Relaxed structures from a DFT study of Al on Ga's site in Ga2O3 (C2/m)

They can include metastable forms and reference structures, such as a clean host or a free molecule. Learned potentials proposed many of the starting structures, and made any amorphous part.

A periodic cell (AlGa31O48), relaxed in r2SCAN:
80
Lattice="7.5168 1.5199 -5.6385 -6.1282 7.5993 -0.0024 4.7396 7.5993 5.6432" pbc="T T T"
O 3.424 6.077 -5.285
Ga 5.33 3.035 -4.598
Ga 5.313 6.078 -4.591
O 7.256 2.979 -4.257
O 1.127 7.663 -4.263
Ga 8.208 4.539 -3.977
Ga 2.079 6.104 -3.982
Al 2.085 9.12 -3.982
O 4.944 1.522 -3.437
O 4.976 4.55 -3.438
O 4.957 7.592 -3.429
O 2.518 9.12 -2.269
O 2.561 3.043 -2.198
O 2.558 6.081 -2.21
O 8.693 7.599 -2.202
O 2.559 12.16 -2.206
Ga 5.428 4.555 -1.658
Ga -0.711 6.081 -1.66
Ga 5.438 7.595 -1.658
Ga -0.71 9.115 -1.665
Ga 5.439 10.637 -1.662
O 0.291 4.563 -1.376
O 6.427 6.074 -1.368
O 0.288 7.598 -1.371
O 6.432 9.117 -1.37
O 0.29 10.633 -1.368
O 6.429 12.159 -1.375
Ga 2.204 7.612 -1.069
Ga 2.206 10.629 -1.067
Ga 2.197 1.522 -1.029
Ga 2.201 4.566 -1.043
Ga 8.335 6.081 -1.038
Ga 8.339 9.122 -1.041
O 4.091 4.562 -0.354
O 4.09 7.608 -0.365
O 10.225 9.121 -0.356
O 4.092 10.634 -0.366
O 4.101 13.685 -0.352
O -2.047 6.085 -0.348
O -2.045 9.111 -0.349
O 2.035 6.084 0.349
O 2.036 9.121 0.336
O 2.031 3.039 0.356
O -4.135 7.598 0.407
O 8.168 7.601 0.36
O 8.168 10.644 0.354
O 2.039 12.162 0.353
Ga 3.924 6.085 1.04
Ga 3.929 9.123 1.037
Ga -2.207 10.639 1.043
Ga 3.922 12.16 1.039
Ga 3.94 15.208 1.045
Ga -2.218 7.596 1.053
O -0.294 4.55 1.372
O 5.835 6.089 1.377
O -0.3 7.596 1.377
O 5.839 9.129 1.376
O -0.296 10.642 1.374
O 5.832 12.172 1.37
Ga 0.702 6.075 1.66
Ga 6.838 7.609 1.675
Ga 0.702 9.118 1.653
Ga 6.837 10.653 1.668
Ga 0.703 12.164 1.663
O 3.563 4.562 2.199
O 3.567 7.605 2.197
O -2.562 9.122 2.207
O 3.566 10.641 2.197
O 3.583 13.688 2.201
O 1.179 9.12 3.429
O 1.181 12.163 3.439
O 1.166 15.2 3.456
Ga 4.039 7.598 3.971
Ga 4.04 10.641 3.972
Ga -2.091 12.154 3.967
O 5.033 9.12 4.266
O -1.096 13.675 4.263
Ga 0.821 10.637 4.593
Ga 0.806 13.678 4.61
O 2.712 10.636 5.289

A periodic cell (AlGa31O48, charge +2), relaxed in r2SCAN:
80
Lattice="7.5168 1.5199 -5.6385 -6.1282 7.5993 -0.0024 4.7396 7.5993 5.6432" pbc="T T T"
O 3.443 6.082 -5.304
Ga 5.323 3.065 -4.594
Ga 5.339 6.085 -4.614
O 7.267 3.105 -4.283
Al 2.183 9.36 -4.314
Ga 8.253 4.638 -3.946
Ga 2.272 6.018 -3.897
O 1.44 7.79 -3.83
O 4.938 7.607 -3.46
O 5.029 1.533 -3.422
O 4.944 4.574 -3.443
O 2.174 8.578 -2.712
O 2.587 3.027 -2.239
O 8.724 7.628 -2.176
O 2.558 12.182 -2.16
O 2.613 5.989 -2.127
Ga 5.399 4.571 -1.665
Ga 5.423 7.608 -1.689
Ga 5.412 10.641 -1.698
Ga -0.682 6.046 -1.635
Ga -0.643 9.103 -1.643
Ga 5.432 13.676 -1.624
O 0.303 4.519 -1.382
O 6.406 6.089 -1.351
O 6.417 9.133 -1.391
O 0.337 10.656 -1.418
O 6.428 12.142 -1.4
O 0.286 7.558 -1.269
Ga 2.257 1.511 -1.134
Ga 8.321 9.156 -1.053
Ga 2.2 4.485 -1.017
Ga 8.316 6.136 -1.031
Ga 2.166 7.467 -0.971
Ga 2.127 10.835 -0.854
O -2.028 6.071 -0.358
O 4.044 7.647 -0.411
O -2.006 9.126 -0.366
O 4.037 10.648 -0.412
O 4.098 4.54 -0.328
O 10.254 9.1 -0.304
O 4.099 13.734 -0.299
O -4.041 7.619 0.246
O 2.011 9.149 0.232
O 8.097 7.632 0.348
O 8.176 10.635 0.342
O 2.039 3.019 0.355
O 2.03 6.041 0.397
O 2.028 12.258 0.433
Ga -2.164 7.593 1.011
Ga 3.915 9.136 1
Ga -2.211 10.621 1.049
Ga 3.894 6.047 1.065
Ga 3.96 12.214 1.081
Ga 3.755 15.241 1.059
O 5.801 9.155 1.343
O -0.29 4.598 1.401
O 5.772 6.093 1.414
O -0.286 7.631 1.42
O -0.29 10.634 1.352
O 5.876 12.215 1.355
Ga 6.755 7.622 1.643
Ga 6.825 10.653 1.636
Ga 0.699 6.112 1.704
Ga 0.733 9.137 1.654
Ga 0.642 12.181 1.695
O 3.565 4.535 2.243
O 3.536 7.613 2.17
O -2.682 9.076 2.188
O 3.576 10.658 2.167
O 3.669 13.747 2.219
O 1.234 9.129 3.421
O 1.175 12.158 3.438
O 1.196 15.178 3.379
Ga 4.008 7.584 3.942
Ga 4.038 10.604 3.958
O 5.047 9.082 4.252
O -1.119 13.69 4.42
Ga 0.825 10.634 4.59
Ga 0.84 13.675 4.555
O 2.718 10.636 5.285

A periodic cell (AlGa31O48), relaxed in r2SCAN:
80
Lattice="7.5168 1.5199 -5.6385 -6.1282 7.5993 -0.0024 4.7396 7.5993 5.6432" pbc="T T T"
O 3.428 6.084 -5.285
Ga 5.317 3.047 -4.593
Ga 5.31 6.099 -4.592
O 7.227 3.038 -4.267
O 1.1 7.609 -4.274
Ga 8.215 4.565 -3.975
Ga 2.086 6.083 -3.98
Ga 2.111 9.123 -3.983
O 4.994 7.667 -3.47
O 4.95 1.523 -3.434
O 4.955 4.572 -3.436
O 2.571 3.035 -2.199
O 2.575 6.078 -2.208
O 8.68 7.606 -2.214
O 2.568 9.12 -2.202
O 2.567 12.155 -2.205
Ga 5.422 4.559 -1.658
Ga -0.706 6.077 -1.657
Ga 5.422 7.605 -1.681
Ga -0.708 9.11 -1.659
Ga 5.42 10.623 -1.681
O 0.296 4.558 -1.369
O 6.418 6.082 -1.383
O 0.302 7.594 -1.385
O 6.424 9.114 -1.353
O 0.287 10.634 -1.373
O 6.419 12.146 -1.379
Ga 2.213 1.512 -1.038
Ga 2.206 4.559 -1.042
Ga 8.33 6.083 -1.048
Ga 2.206 7.597 -1.047
Ga 8.331 9.12 -1.039
Ga 2.197 10.635 -1.042
O 4.093 7.593 -0.359
O 10.219 9.121 -0.352
O 4.089 10.635 -0.36
O 4.091 13.682 -0.356
O 4.088 4.549 -0.349
O -2.03 6.129 -0.335
O -2.029 9.063 -0.334
O 2.042 3.03 0.359
O 2.027 6.081 0.358
O -4.037 7.597 0.382
O 8.165 7.596 0.357
O 2.026 9.111 0.359
O 8.168 10.643 0.358
O 2.034 12.159 0.352
Ga 3.92 6.072 1.048
Al -2.204 7.596 1.024
Ga 3.921 9.116 1.044
Ga -2.205 10.616 1.049
Ga 3.924 12.157 1.041
Ga 3.925 15.2 1.048
O -0.363 7.6 1.349
O -0.3 4.562 1.367
O 5.83 6.075 1.374
O 5.83 9.121 1.381
O -0.299 10.641 1.37
O 5.833 12.159 1.375
Ga 0.671 6.099 1.652
Ga 6.824 7.598 1.663
Ga 0.669 9.102 1.652
Ga 6.831 10.638 1.668
Ga 0.704 12.157 1.665
O 3.564 4.545 2.207
O 3.569 7.595 2.205
O -2.52 9.047 2.168
O 3.57 10.637 2.205
O 3.567 13.677 2.207
O 1.164 9.112 3.424
O 1.182 12.16 3.441
O 1.171 15.195 3.436
Ga 4.04 7.594 3.98
Ga 4.044 10.633 3.981
Ga -2.086 12.153 3.978
O 5.041 9.112 4.28
O -1.088 13.675 4.272
Ga 0.814 10.634 4.591
Ga 0.822 13.681 4.602
O 2.703 10.645 5.285

A periodic cell (AlGa31O48, charge +2), relaxed in r2SCAN:
80
Lattice="7.5168 1.5199 -5.6385 -6.1282 7.5993 -0.0024 4.7396 7.5993 5.6432" pbc="T T T"
O 3.477 6.102 -5.278
Ga 5.391 5.906 -4.828
Ga 5.335 3.001 -4.612
O 7.24 3.056 -4.292
O 1.113 7.603 -4.314
Ga 8.233 4.573 -3.972
Ga 2.087 6.075 -4.006
Ga 2.115 9.125 -4.004
O 4.962 4.588 -3.513
O 4.957 1.517 -3.432
O 4.813 8.356 -3.168
O 4.819 9.889 -3.174
O 2.591 3.044 -2.185
O 2.577 6.121 -2.234
O 8.715 7.592 -2.222
O 2.373 9.137 -2.19
O 2.589 12.153 -2.208
Ga 5.424 4.616 -1.749
Ga -0.701 6.054 -1.681
Ga -0.659 9.133 -1.683
O 6.424 6.138 -1.499
Ga 5.479 7.676 -1.471
Ga 5.482 10.577 -1.48
O 6.405 12.13 -1.463
O 0.293 4.54 -1.351
O 0.246 7.579 -1.332
O 0.233 10.698 -1.333
O 6.521 9.124 -1.179
Ga 2.208 1.513 -1.05
Ga 2.196 4.603 -1.094
Ga 8.347 6.084 -1.047
Ga 2.167 7.618 -1.049
Ga 8.414 9.101 -1.039
Ga 2.162 10.65 -1.036
O 4.092 4.655 -0.436
O 4.101 13.657 -0.363
O -2.001 6.072 -0.271
O 4.057 7.634 -0.321
O -1.99 9.113 -0.276
O 10.248 9.103 -0.342
O 4.061 10.619 -0.328
O 2.015 6.084 0.336
O -4.022 7.589 0.341
O 2.009 12.165 0.339
O 2.095 3.005 0.388
O 8.189 7.575 0.363
O 1.999 9.122 0.365
O 8.194 10.66 0.352
Al -2.13 7.594 0.81
Ga -2.132 10.817 0.818
Ga 3.92 12.154 1.033
Ga 3.94 15.182 1.05
Ga 3.9 6.13 1.056
Ga 3.89 9.127 1.084
O 5.829 6.093 1.335
O 5.851 12.139 1.347
O -0.327 4.574 1.382
O -0.376 7.588 1.367
O 5.824 9.112 1.444
O -0.354 10.626 1.418
Ga 0.668 9.096 1.649
Ga 0.693 6.098 1.654
Ga 6.858 7.597 1.681
Ga 6.864 10.623 1.669
Ga 0.69 12.164 1.662
O 3.563 4.542 2.148
O 3.53 7.605 2.226
O 3.542 10.653 2.196
O 3.576 13.661 2.202
O 1.157 9.086 3.409
O 1.176 12.154 3.438
O 1.234 15.18 3.456
Ga 4.095 10.599 3.923
Ga -2.126 12.141 3.934
Ga 4.05 7.578 3.981
O -1.095 13.644 4.224
O 5.065 9.086 4.271
Ga 0.813 10.599 4.539
Ga 0.787 13.664 4.589
O 2.724 10.569 5.193

A periodic cell (AlGa63O96), relaxed in r2SCAN:
160
Lattice="0 -12.1589 0 10.8679 0 5.6456 -2.7772 -6.0795 11.2817" pbc="T T T"
O -0.261 -10.701 1.385
O -0.294 -7.608 1.374
O -0.296 -4.552 1.374
O -0.262 -1.46 1.386
Al 0.696 -12.16 1.662
Ga 0.691 -9.141 1.659
Ga 0.7 -6.079 1.662
Ga 0.691 -3.02 1.659
O 3.562 -10.636 2.213
O 3.561 -7.6 2.208
O 3.562 -4.561 2.208
O 3.562 -1.524 2.213
O 1.134 -12.16 3.375
O 1.17 -9.122 3.431
O 1.171 -6.08 3.437
O 1.17 -3.038 3.431
Ga 4.047 -10.641 3.982
Ga 4.038 -7.603 3.981
Ga 4.038 -4.565 3.981
Ga 4.046 -1.527 3.982
O 5.04 -12.163 4.27
O 5.041 -9.119 4.271
O 5.038 -6.083 4.27
O 5.04 -3.047 4.271
Ga 0.815 -13.671 4.577
Ga 6.949 -12.161 4.601
Ga 0.816 -10.648 4.577
Ga 6.951 -9.123 4.602
Ga 0.813 -7.602 4.594
Ga 6.947 -6.081 4.6
Ga 0.813 -4.557 4.595
Ga 6.95 -3.04 4.601
O 2.701 -13.672 5.278
O 8.835 -12.162 5.293
O 2.701 -10.645 5.278
O 8.842 -9.127 5.297
O 2.702 -7.6 5.288
O 8.835 -6.082 5.293
O 2.701 -4.559 5.288
O 8.841 -3.038 5.295
O 0.648 -12.159 5.979
O 6.783 -10.641 5.999
O 0.645 -9.121 5.991
O 6.778 -7.602 6
O 0.642 -6.08 5.997
O 6.777 -4.56 5.999
O 0.644 -3.038 5.991
O 6.782 -1.522 5.999
Ga 2.531 -12.158 6.684
Ga 8.68 -10.649 6.694
Ga 2.528 -9.12 6.685
Ga 8.665 -7.602 6.692
Ga 2.529 -6.079 6.688
Ga 8.663 -4.561 6.692
Ga 2.527 -3.037 6.684
Ga 8.68 -1.517 6.693
O -1.688 -13.676 7.016
O 4.442 -12.156 7.015
O -1.687 -10.636 7.017
O 4.44 -9.12 7.016
O -1.688 -7.595 7.019
O 4.44 -6.077 7.017
O -1.688 -4.558 7.019
O 4.439 -3.034 7.015
Ga -0.688 -15.195 7.303
Ga 5.444 -13.675 7.304
Ga -0.686 -12.155 7.294
Ga 5.445 -10.637 7.304
Ga -0.687 -9.115 7.302
Ga 5.437 -7.598 7.304
Ga -0.689 -6.076 7.313
Ga 5.437 -4.555 7.304
O 2.171 -13.677 7.844
O 2.171 -10.64 7.844
O 8.321 -9.128 7.849
O 2.168 -7.6 7.847
O 2.168 -4.559 7.847
O 8.299 -12.163 7.851
O 8.306 -6.082 7.851
O 8.319 -3.037 7.85
O -0.217 -15.203 9.079
O 5.912 -13.68 9.08
O -0.213 -12.159 9.07
O 5.912 -10.637 9.08
O -0.217 -9.116 9.079
O 5.912 -7.599 9.078
O -0.227 -6.08 9.094
O 5.912 -4.559 9.078
Ga 2.644 -13.682 9.619
Ga 8.775 -12.163 9.623
Ga 2.645 -10.643 9.619
Ga 8.777 -9.124 9.628
Ga 2.636 -7.601 9.623
Ga 8.774 -6.085 9.627
Ga 2.635 -4.564 9.623
Ga 8.776 -3.045 9.629
O 3.638 -15.204 9.908
O 9.77 -13.683 9.914
O 3.643 -12.162 9.907
O 9.771 -10.643 9.915
O 3.639 -9.119 9.908
O 9.773 -7.603 9.912
O 3.638 -6.082 9.908
O 9.772 -4.565 9.912
Ga -0.584 -16.721 10.25
Ga 5.549 -15.199 10.239
Ga -0.574 -13.679 10.232
Ga 5.552 -12.159 10.239
Ga -0.573 -10.64 10.233
Ga 5.55 -9.118 10.239
Ga -0.584 -7.6 10.249
Ga 5.55 -6.079 10.238
O 1.301 -16.725 10.936
O 7.437 -15.201 10.932
O 1.311 -13.681 10.931
O 7.439 -12.159 10.931
O 1.312 -10.639 10.93
O 7.438 -9.118 10.932
O 1.302 -7.593 10.937
O 7.437 -6.08 10.932
O -0.747 -15.201 11.634
O 5.382 -13.679 11.637
O -0.744 -12.16 11.632
O 5.382 -10.638 11.637
O -0.748 -9.12 11.635
O 5.38 -7.598 11.637
O 5.38 -4.56 11.638
O -0.788 -6.082 11.69
Ga 1.141 -15.199 12.332
Ga 7.271 -13.678 12.329
Ga 1.142 -12.159 12.33
Ga 7.271 -10.639 12.329
Ga 1.14 -9.12 12.332
Ga 7.27 -7.599 12.33
Ga 1.126 -6.08 12.339
Ga 7.27 -4.56 12.33
O 3.051 -15.197 12.66
O 3.052 -12.157 12.661
O 3.05 -9.118 12.659
O 3.044 -6.078 12.661
Ga 4.046 -16.718 12.947
Ga 4.05 -13.677 12.949
Ga 4.05 -10.636 12.948
Ga 4.046 -7.595 12.947
O 6.909 -15.198 13.488
O 6.91 -12.159 13.489
O 6.91 -9.12 13.487
O 6.91 -6.08 13.49
O 4.529 -16.721 14.72
O 4.53 -13.682 14.723
O 4.53 -10.64 14.722
O 4.528 -7.601 14.72
Ga 7.388 -15.201 15.259
Ga 7.388 -12.164 15.261
Ga 7.388 -9.127 15.258
Ga 7.387 -6.085 15.262
O 8.386 -13.682 15.549
O 8.386 -10.645 15.549
O 8.38 -16.722 15.552
O 8.381 -7.606 15.552

A periodic cell (AlGa31O48), relaxed in HSE06:
80
Lattice="7.5168 1.5199 -5.6385 -6.1282 7.5993 -0.0024 4.7396 7.5993 5.6432" pbc="T T T"
O 3.426 6.078 -5.277
Ga 5.336 3.034 -4.596
Ga 5.319 6.077 -4.593
O 7.262 2.983 -4.257
O 1.132 7.66 -4.261
Ga 8.208 4.537 -3.976
Ga 2.076 6.103 -3.984
Al 2.085 9.121 -3.982
O 4.963 1.52 -3.438
O 4.992 4.551 -3.44
O 4.976 7.594 -3.433
O 2.509 9.118 -2.264
O 2.541 3.044 -2.2
O 2.541 6.083 -2.211
O 8.674 7.596 -2.2
O 2.541 12.157 -2.203
Ga 5.431 4.558 -1.66
Ga -0.706 6.083 -1.66
Ga 5.439 7.598 -1.661
Ga -0.705 9.119 -1.665
Ga 5.439 10.64 -1.663
O 0.283 4.563 -1.376
O 6.419 6.077 -1.368
O 0.283 7.601 -1.371
O 6.423 9.119 -1.371
O 0.284 10.637 -1.369
O 6.422 12.161 -1.374
Ga 2.199 7.611 -1.067
Ga 2.2 10.626 -1.066
Ga 2.19 1.523 -1.031
Ga 2.195 4.567 -1.045
Ga 8.329 6.079 -1.037
Ga 8.331 9.119 -1.042
O 4.089 4.563 -0.363
O -2.046 6.086 -0.358
O 4.088 7.607 -0.373
O -2.047 9.115 -0.36
O 10.222 9.12 -0.36
O 4.089 10.634 -0.373
O 4.099 13.683 -0.36
O 2.036 9.119 0.345
O 2.033 3.04 0.362
O 2.036 6.081 0.358
O -4.13 7.6 0.41
O 8.17 7.6 0.369
O 8.172 10.642 0.363
O 2.041 12.161 0.361
Ga 3.927 6.083 1.04
Ga -2.213 7.599 1.05
Ga 3.932 9.122 1.036
Ga -2.2 10.64 1.043
Ga 3.928 12.163 1.041
Ga 3.946 15.204 1.046
O -0.286 4.547 1.371
O 5.84 6.085 1.377
O -0.293 7.595 1.375
O 5.844 9.125 1.376
O -0.288 10.64 1.374
O 5.841 12.171 1.37
Ga 0.699 6.073 1.662
Ga 6.832 7.605 1.674
Ga 0.699 9.115 1.655
Ga 6.832 10.649 1.665
Ga 0.701 12.162 1.664
O 3.583 4.562 2.199
O 3.584 7.604 2.197
O -2.543 9.123 2.204
O 3.583 10.641 2.195
O 3.598 13.688 2.202
O 1.16 9.119 3.432
O 1.161 12.163 3.441
O 1.146 15.201 3.455
Ga 4.042 7.601 3.973
Ga 4.04 10.642 3.97
Ga -2.087 12.157 3.97
O 5.024 9.123 4.267
O -1.103 13.678 4.265
Ga 0.816 10.637 4.595
Ga 0.802 13.68 4.611
O 2.71 10.634 5.282

A periodic cell (AlGa31O48, charge +1, net moment 1 μB), relaxed in HSE06:
80
Lattice="7.5168 1.5199 -5.6385 -6.1282 7.5993 -0.0024 4.7396 7.5993 5.6432" pbc="T T T"
O 3.429 6.094 -5.278
Ga 5.318 3.048 -4.603
Ga 5.312 6.082 -4.596
O 7.255 2.998 -4.265
O 1.128 7.656 -4.267
Al 2.051 9.126 -4.169
Ga 8.213 4.549 -3.967
Ga 2.092 6.105 -3.974
O 4.97 1.532 -3.44
O 4.988 4.558 -3.438
O 4.946 7.615 -3.43
O 2.486 9.126 -2.343
O 2.551 3.037 -2.213
O 2.53 6.081 -2.192
O 8.688 7.609 -2.197
O 2.532 12.168 -2.188
Ga 5.437 4.562 -1.664
Ga -0.683 6.09 -1.655
Ga 5.451 7.6 -1.664
Ga -0.715 9.127 -1.669
Ga 5.451 10.644 -1.665
O 0.291 4.562 -1.371
O 6.424 6.081 -1.363
O 0.321 7.627 -1.391
O 6.432 9.122 -1.378
O 0.318 10.629 -1.395
O 6.427 12.162 -1.377
Ga 2.197 1.522 -1.064
Ga 2.203 4.537 -1.052
Ga 8.337 6.109 -1.037
Ga 2.184 7.514 -0.954
Ga 8.339 9.134 -1.046
Ga 2.182 10.736 -0.949
O 4.095 4.559 -0.363
O -2.03 6.096 -0.361
O 4.07 7.627 -0.4
O -2.04 9.117 -0.362
O 10.228 9.126 -0.361
O 4.073 10.618 -0.397
O 4.097 13.682 -0.349
O 2.03 9.126 0.307
O 2.033 3.032 0.361
O 2.039 6.059 0.382
O -4.111 7.603 0.357
O 8.174 7.607 0.363
O 8.172 10.648 0.353
O 2.042 12.183 0.393
Ga -2.196 7.597 1.032
Ga 3.947 9.128 1.029
Ga -2.21 10.631 1.047
Ga 3.93 15.215 1.046
Ga 3.937 6.061 1.058
Ga 3.944 12.19 1.072
O -0.296 4.551 1.384
O 5.837 6.09 1.371
O -0.282 7.597 1.358
O 5.847 9.129 1.359
O -0.291 10.635 1.355
O 5.85 12.178 1.367
Ga 0.688 6.07 1.68
Ga 6.833 7.609 1.659
Ga 0.702 9.119 1.652
Ga 6.834 10.651 1.654
Ga 0.676 12.164 1.677
O 3.589 4.548 2.209
O 3.58 7.606 2.173
O -2.574 9.099 2.207
O 3.594 10.647 2.184
O 3.61 13.706 2.215
O 1.171 9.127 3.422
O 1.164 12.161 3.438
O 1.158 15.2 3.433
Ga 4.032 7.604 3.95
Ga 4.04 10.644 3.969
Ga -2.084 12.16 3.985
O 5.025 9.119 4.261
O -1.102 13.687 4.263
Ga 0.82 10.641 4.594
Ga 0.817 13.678 4.581
O 2.709 10.642 5.279

A periodic cell (AlGa31O48, charge +2), relaxed in HSE06:
80
Lattice="7.5168 1.5199 -5.6385 -6.1282 7.5993 -0.0024 4.7396 7.5993 5.6432" pbc="T T T"
O 3.454 6.082 -5.287
Ga 5.322 3.064 -4.599
Ga 5.351 6.086 -4.619
O 7.272 3.095 -4.289
Al 2.165 9.335 -4.336
Ga 8.246 4.623 -3.944
Ga 2.291 6.004 -3.881
O 1.479 7.767 -3.816
O 4.975 7.61 -3.468
O 5.046 1.528 -3.427
O 4.973 4.569 -3.443
O 2.219 8.534 -2.749
O 2.562 3.016 -2.239
O 8.688 7.636 -2.173
O 2.532 12.185 -2.155
O 2.601 5.972 -2.111
Ga 5.409 4.568 -1.66
Ga 5.418 7.611 -1.691
Ga 5.41 10.654 -1.691
Ga -0.673 6.056 -1.637
Ga -0.63 9.106 -1.647
Ga 5.432 13.686 -1.616
O 0.295 4.525 -1.376
O 6.396 6.093 -1.359
O 6.399 9.139 -1.39
O 0.338 10.655 -1.407
O 6.414 12.154 -1.371
O 0.298 7.564 -1.291
Ga 2.259 1.503 -1.142
Ga 8.299 9.167 -1.059
Ga 2.197 4.471 -1.011
Ga 8.303 6.141 -1.043
Ga 2.165 7.46 -0.957
Ga 2.124 10.844 -0.827
O -2.028 6.077 -0.372
O 4.037 7.658 -0.423
O -2.001 9.123 -0.382
O 4.032 10.651 -0.418
O 4.101 4.534 -0.329
O 10.241 9.096 -0.312
O 4.091 13.735 -0.302
O -4.037 7.633 0.242
O 2.011 9.157 0.251
O 2.043 3.028 0.364
O 2.035 6.054 0.411
O 8.082 7.627 0.353
O 8.171 10.634 0.352
O 2.024 12.254 0.444
Ga -2.153 7.599 1.012
Ga 3.917 9.139 0.998
Ga -2.204 10.624 1.048
Ga 3.893 6.042 1.074
Ga 3.976 12.225 1.089
Ga 3.719 15.241 1.051
O 5.801 9.152 1.338
O -0.277 4.589 1.391
O 5.774 6.085 1.389
O -0.273 7.626 1.394
O -0.288 10.636 1.36
O 5.887 12.215 1.372
Ga 6.73 7.613 1.64
Ga 6.815 10.645 1.635
Ga 0.692 6.107 1.702
Ga 0.72 9.138 1.653
Ga 0.633 12.179 1.7
O 3.581 4.539 2.248
O 3.561 7.614 2.173
O -2.627 9.089 2.183
O 3.599 10.667 2.169
O 3.674 13.751 2.218
O 1.196 9.137 3.423
O 1.148 12.165 3.443
O 1.17 15.176 3.367
Ga 4.01 7.59 3.948
Ga 4.047 10.608 3.962
O 5.04 9.085 4.258
O -1.12 13.698 4.407
Ga 0.818 10.642 4.594
Ga 0.839 13.681 4.555
O 2.714 10.629 5.275

A periodic cell (AlGa31O48, charge +2), relaxed in DD-RSH-CAM:
80
Lattice="7.5168 1.5199 -5.6385 -6.1282 7.5993 -0.0024 4.7396 7.5993 5.6432" pbc="T T T"
O 3.467 6.078 -5.268
Ga 5.327 3.06 -4.608
Ga 5.361 6.085 -4.621
O 7.286 3.08 -4.3
Al 2.164 9.318 -4.338
Ga 8.241 4.613 -3.944
Ga 2.293 5.995 -3.875
O 1.509 7.755 -3.829
O 5.015 7.611 -3.473
O 5.079 1.523 -3.435
O 5.016 4.561 -3.445
O 2.219 8.516 -2.769
O 2.522 3.012 -2.234
O 8.642 7.639 -2.172
O 2.568 5.966 -2.105
O 2.493 12.188 -2.148
Ga 5.417 4.566 -1.657
Ga 5.419 7.613 -1.69
Ga -0.623 9.105 -1.651
Ga 5.414 10.659 -1.689
Ga -0.67 6.062 -1.64
Ga 5.434 13.69 -1.613
O 0.287 4.53 -1.366
O 6.387 6.094 -1.354
O 6.388 9.142 -1.382
O 0.337 10.653 -1.391
O 6.405 12.159 -1.352
O 0.303 7.565 -1.297
Ga 2.251 1.502 -1.133
Ga 8.285 9.171 -1.059
Ga 2.192 4.468 -1.005
Ga 8.29 6.146 -1.042
Ga 2.164 7.453 -0.953
Ga 2.122 10.852 -0.809
O -2.033 6.078 -0.383
O 4.031 7.659 -0.432
O -2.005 9.123 -0.397
O 4.028 10.659 -0.423
O 4.095 4.534 -0.338
O 10.225 9.094 -0.326
O 4.076 13.736 -0.313
O -4.033 7.64 0.255
O 2.014 9.161 0.263
O 2.051 3.034 0.375
O 2.045 6.06 0.42
O 8.08 7.626 0.361
O 8.172 10.633 0.362
O 2.027 12.252 0.453
Ga -2.144 7.602 1.008
Ga 3.919 9.141 0.991
Ga -2.195 10.629 1.041
Ga 3.708 15.243 1.04
Ga 3.899 6.042 1.074
Ga 3.981 12.232 1.088
O 5.803 9.149 1.328
O -0.267 4.582 1.38
O 5.781 6.083 1.373
O -0.263 7.622 1.376
O -0.28 10.643 1.352
O 5.892 12.214 1.373
Ga 6.721 7.613 1.641
Ga 6.808 10.641 1.636
Ga 0.687 6.103 1.697
Ga 0.707 9.139 1.65
Ga 0.629 12.182 1.705
O 3.616 4.543 2.247
O 3.596 7.615 2.171
O -2.571 9.098 2.176
O 3.631 10.672 2.167
O 3.699 13.758 2.211
O 1.15 9.141 3.426
O 1.127 15.176 3.376
O 1.105 12.169 3.454
Ga 4.012 7.593 3.951
Ga 4.051 10.612 3.964
O 5.031 9.087 4.267
O -1.126 13.702 4.41
Ga 0.811 10.642 4.601
Ga 0.833 13.681 4.568
O 2.708 10.626 5.267

A periodic cell (AlGa31O48), relaxed in DD-RSH-CAM:
80
Lattice="7.5168 1.5199 -5.6385 -6.1282 7.5993 -0.0024 4.7396 7.5993 5.6432" pbc="T T T"
O 3.434 6.079 -5.267
Ga 5.343 3.032 -4.603
Ga 5.328 6.076 -4.601
O 7.269 2.982 -4.264
O 1.14 7.66 -4.267
Ga 8.205 4.536 -3.979
Ga 2.073 6.104 -3.986
Al 2.078 9.121 -3.983
O 5.003 1.52 -3.441
O 5.034 4.55 -3.444
O 5.019 7.593 -3.439
O 2.474 9.118 -2.262
O 2.5 3.045 -2.197
O 2.501 6.084 -2.206
O 8.633 7.595 -2.196
O 2.5 12.157 -2.199
Ga 5.437 4.559 -1.657
Ga -0.7 6.084 -1.657
Ga 5.443 7.599 -1.659
Ga -0.7 9.119 -1.662
Ga 5.443 10.64 -1.66
O 0.276 4.564 -1.368
O 6.411 6.078 -1.36
O 0.276 7.601 -1.363
O 6.415 9.12 -1.363
O 0.276 10.637 -1.361
O 6.414 12.16 -1.366
Ga 2.191 7.611 -1.061
Ga 2.192 10.627 -1.06
Ga 2.181 1.524 -1.025
Ga 2.188 4.566 -1.039
Ga 8.321 6.079 -1.031
Ga 8.323 9.118 -1.036
O 4.082 4.563 -0.374
O -2.054 6.087 -0.369
O 4.08 7.607 -0.384
O -2.056 9.115 -0.371
O 10.213 9.119 -0.371
O 4.081 10.634 -0.383
O 4.091 13.684 -0.37
O 2.042 3.04 0.372
O 2.044 6.08 0.368
O -4.124 7.6 0.423
O 8.177 7.6 0.38
O 2.043 9.119 0.353
O 8.179 10.641 0.373
O 2.049 12.161 0.373
Ga 3.934 6.082 1.033
Ga -2.205 7.6 1.044
Ga 3.939 9.121 1.03
Ga -2.192 10.64 1.037
Ga 3.937 12.164 1.035
Ga 3.953 15.206 1.039
O -0.278 4.546 1.362
O 5.847 6.084 1.369
O -0.285 7.594 1.367
O 5.851 9.125 1.368
O -0.28 10.64 1.366
O 5.849 12.172 1.363
Ga 0.694 6.072 1.659
Ga 6.826 7.604 1.671
Ga 0.694 9.115 1.652
Ga 6.826 10.649 1.662
Ga 0.696 12.161 1.661
O 3.624 4.562 2.196
O 3.624 7.603 2.194
O -2.501 9.123 2.2
O 3.624 10.642 2.19
O 3.64 13.69 2.198
O 1.119 9.119 3.436
O 1.12 12.163 3.445
O 1.104 15.201 3.46
Ga 4.047 7.601 3.977
Ga 4.045 10.643 3.972
Ga -2.081 12.157 3.973
O 5.016 9.124 4.275
O -1.111 13.678 4.273
Ga 0.808 10.638 4.602
Ga 0.793 13.68 4.618
O 2.703 10.633 5.271
